Crystal record: SnGaCl5 (Immm)

This crystal was derived from SnGaF5 (Immm) by replacing F by Cl.

The geometry is from r2SCAN (VASP, 520 eV cutoff) under symmetry constraints. Single-point runs followed with the hybrid HSE06 (VASP). Values from PBEsol (GPAW) follow a separate relaxation.

Computing times, on virtual CPUs of a shared Intel Xeon server
Method | k-points | One run
r2SCAN (VASP) | 6×6×6 | not given
r2SCAN (GPAW) | 6×6×6 | 8.3 min on 4 CPUs
PBEsol (GPAW) | 6×6×6 | 4 min on 2 CPUs
r2SCAN-L (VASP) | 6×6×6 | not given
HSE06 (VASP) | 3×3×3 | not given
One run is the wall time to compute the 7-atom cell from scratch, at fixed geometry with those k-points, plus any analysis of its bands, orbitals and charges, which differs between methods.

A machine-learned potential finds that this structure, once disturbed, distorts and gains at least 147 meV per atom.

Property | r2SCAN | HSE06 | PBEsol
Band gap (eV) | 1.59 | 2.17 | 0.99
Formation energy (eV/atom) | −1.069 | n/a | −0.992
Volume per atom (Å³) | 27.98 | n/a | 27.52
Harmonic-mean electron mass (m_e) | n/a | n/a | 0.373
Harmonic-mean hole mass (m_e) | n/a | n/a | 0.58

In r2SCAN the gap is indirect; the valence edge is mainly Cl p and Sn s; the conduction edge is mainly Ga s and Cl p.

At 0 K, the machine-learned potential SevenNet-l3i5 finds it unstable, with imaginary vibration at the zone centre (down to 97i cm⁻¹).

The crystal is orthorhombic (Immm). Its primitive cell in JSON:
{"lattice_angstrom": [[-2.4278, 3.9993, 5.0428], [2.4278, -3.9993, 5.0428], [2.4278, 3.9993, -5.0428]], "species": ["Cl", "Cl", "Cl", "Cl", "Cl", "Ga", "Sn"], "fractional": [[0.0, 0.5, 0.5], [0.2967, 0.0, 0.2967], [0.7033, 0.0, 0.7033], [0.2304, 0.2304, 0.0], [0.7696, 0.7696, 0.0], [0.0, 0.0, 0.0], [0.5, 0.5, 0.0]]}

Ga has 6 Cl at 2.32 to 2.43 Å; Sn has 6 Cl at 2.72 to 2.92 Å.